Relaxed structures: ScZr2Zn6

The outermost plane of Zn on both faces of a (10-10) film of ScZr2Zn6 was replaced by Li, Mg or In. The film has 18 atoms in its cell. They relaxed, at the in-plane lattice that an earlier step gave it.

A (10-10) film of ScZr2Zn6, about 13 Å thick ({11-20} on the underlying hexagonal axes), relaxed in PBEsol:
18
Lattice="7.3978 0 0 0 3.1577 0 0 0 23.6749" pbc="T T F"
Zn 2.437 1.579 6.377
Zn 4.961 1.579 6.377
Zr 0 0 6.614
Sc 3.699 0 8.539
Zn 1.247 1.579 8.654
Zn 6.151 1.579 8.654
Zr 0 0 10.721
Zn 2.479 1.579 10.777
Zn 4.919 1.579 10.777
Zn 1.22 1.579 12.898
Zn 6.177 1.579 12.898
Zr 3.699 0 12.954
Zn 2.452 1.579 15.021
Zn 4.946 1.579 15.021
Sc 0 0 15.136
Zr 3.699 0 17.061
Zn 1.262 1.579 17.298
Zn 6.136 1.579 17.298

A (10-10) film of ScZr2Zn6, about 13 Å thick ({11-20} on the underlying hexagonal axes), relaxed in r2SCAN:
18
Lattice="7.3978 0 0 0 3.1577 0 0 0 23.6749" pbc="T T F"
Zn 2.438 1.579 6.32
Zn 4.959 1.579 6.32
Zr 0 0 6.544
Sc 3.699 0 8.508
Zn 1.247 1.579 8.622
Zn 6.151 1.579 8.622
Zr 0 0 10.708
Zn 2.478 1.579 10.766
Zn 4.92 1.579 10.766
Zn 1.221 1.579 12.909
Zn 6.177 1.579 12.909
Zr 3.699 0 12.967
Zn 2.452 1.579 15.053
Zn 4.946 1.579 15.053
Sc 0 0 15.167
Zr 3.699 0 17.131
Zn 1.26 1.579 17.355
Zn 6.137 1.579 17.355

A (10-10) film of ScZr2Zn6, about 13 Å thick ({11-20} on the underlying hexagonal axes), with Li for the outermost Zn, relaxed in PBEsol:
18
Lattice="7.3978 0 0 0 3.1577 0 0 0 23.9208" pbc="T T F"
Li 2.374 1.579 6.01
Li 5.023 1.579 6.01
Zr 0 0 6.97
Zn 1.341 1.579 8.743
Zn 6.057 1.579 8.743
Sc 3.699 0 8.759
Zr 0 0 10.818
Zn 2.484 1.579 10.918
Zn 4.914 1.579 10.918
Zn 1.215 1.579 13.003
Zn 6.183 1.579 13.003
Zr 3.699 0 13.102
Sc 0 0 15.162
Zn 2.358 1.579 15.178
Zn 5.04 1.579 15.178
Zr 3.699 0 16.95
Li 1.324 1.579 17.911
Li 6.073 1.579 17.911

A (10-10) film of ScZr2Zn6, about 13 Å thick ({11-20} on the underlying hexagonal axes), with Li for the outermost Zn, relaxed in r2SCAN:
18
Lattice="7.3978 0 0 0 3.1577 0 0 0 23.9208" pbc="T T F"
Li 2.352 1.579 5.813
Li 5.046 1.579 5.813
Zr 0 0 6.922
Sc 3.699 0 8.689
Zn 1.339 1.579 8.717
Zn 6.059 1.579 8.717
Zr 0 0 10.819
Zn 2.485 1.579 10.902
Zn 4.913 1.579 10.902
Zn 1.214 1.579 13.019
Zn 6.184 1.579 13.019
Zr 3.699 0 13.101
Sc 0 0 15.232
Zn 2.36 1.579 15.203
Zn 5.038 1.579 15.203
Zr 3.699 0 16.999
Li 1.347 1.579 18.108
Li 6.051 1.579 18.108

A (10-10) film of ScZr2Zn6, about 13 Å thick ({11-20} on the underlying hexagonal axes), with Mg for the outermost Zn, relaxed in PBEsol:
18
Lattice="7.3978 0 0 0 3.1577 0 0 0 23.9208" pbc="T T F"
Mg 2.253 1.579 5.791
Mg 5.145 1.579 5.791
Zr 0 0 6.949
Sc 3.699 0 8.716
Zn 1.323 1.579 8.769
Zn 6.075 1.579 8.769
Zr 0 0 10.816
Zn 2.486 1.579 10.912
Zn 4.911 1.579 10.912
Zn 1.213 1.579 13.008
Zn 6.185 1.579 13.008
Zr 3.699 0 13.105
Sc 0 0 15.205
Zn 2.376 1.579 15.152
Zn 5.022 1.579 15.152
Zr 3.699 0 16.971
Mg 1.446 1.579 18.129
Mg 5.952 1.579 18.129

A (10-10) film of ScZr2Zn6, about 13 Å thick ({11-20} on the underlying hexagonal axes), with Mg for the outermost Zn, relaxed in r2SCAN:
18
Lattice="7.3978 0 0 0 3.1577 0 0 0 23.9208" pbc="T T F"
Mg 2.25 1.579 5.692
Mg 5.147 1.579 5.692
Zr 0 0 6.896
Sc 3.699 0 8.672
Zn 1.323 1.579 8.741
Zn 6.075 1.579 8.741
Zr 0 0 10.808
Zn 2.486 1.579 10.899
Zn 4.912 1.579 10.899
Zn 1.213 1.579 13.022
Zn 6.185 1.579 13.022
Zr 3.699 0 13.113
Sc 0 0 15.249
Zn 2.376 1.579 15.18
Zn 5.022 1.579 15.18
Zr 3.699 0 17.025
Mg 1.449 1.579 18.229
Mg 5.949 1.579 18.229

A (10-10) film of ScZr2Zn6, about 13 Å thick ({11-20} on the underlying hexagonal axes), with In for the outermost Zn, relaxed in PBEsol:
18
Lattice="7.3978 0 0 0 3.1577 0 0 0 23.9208" pbc="T T F"
In 2.316 1.579 6.073
In 5.082 1.579 6.073
Zr 0 0 6.866
Sc 3.699 0 8.697
Zn 1.286 1.579 8.783
Zn 6.112 1.579 8.783
Zr 0 0 10.844
Zn 2.484 1.579 10.909
Zn 4.914 1.579 10.909
Zn 1.215 1.579 13.012
Zn 6.183 1.579 13.012
Zr 3.699 0 13.077
Zn 2.413 1.579 15.138
Zn 4.985 1.579 15.138
Sc 0 0 15.224
Zr 3.699 0 17.055
In 1.383 1.579 17.848
In 6.015 1.579 17.848

A (10-10) film of ScZr2Zn6, about 13 Å thick ({11-20} on the underlying hexagonal axes), with In for the outermost Zn, relaxed in r2SCAN:
18
Lattice="7.3978 0 0 0 3.1577 0 0 0 23.9208" pbc="T T F"
In 2.317 1.579 5.99
In 5.081 1.579 5.99
Zr 0 0 6.813
Sc 3.699 0 8.657
Zn 1.287 1.579 8.751
Zn 6.111 1.579 8.751
Zr 0 0 10.835
Zn 2.483 1.579 10.896
Zn 4.914 1.579 10.896
Zn 1.215 1.579 13.025
Zn 6.182 1.579 13.025
Zr 3.699 0 13.085
Zn 2.412 1.579 15.17
Zn 4.986 1.579 15.17
Sc 0 0 15.264
Zr 3.699 0 17.108
In 1.382 1.579 17.931
In 6.016 1.579 17.931
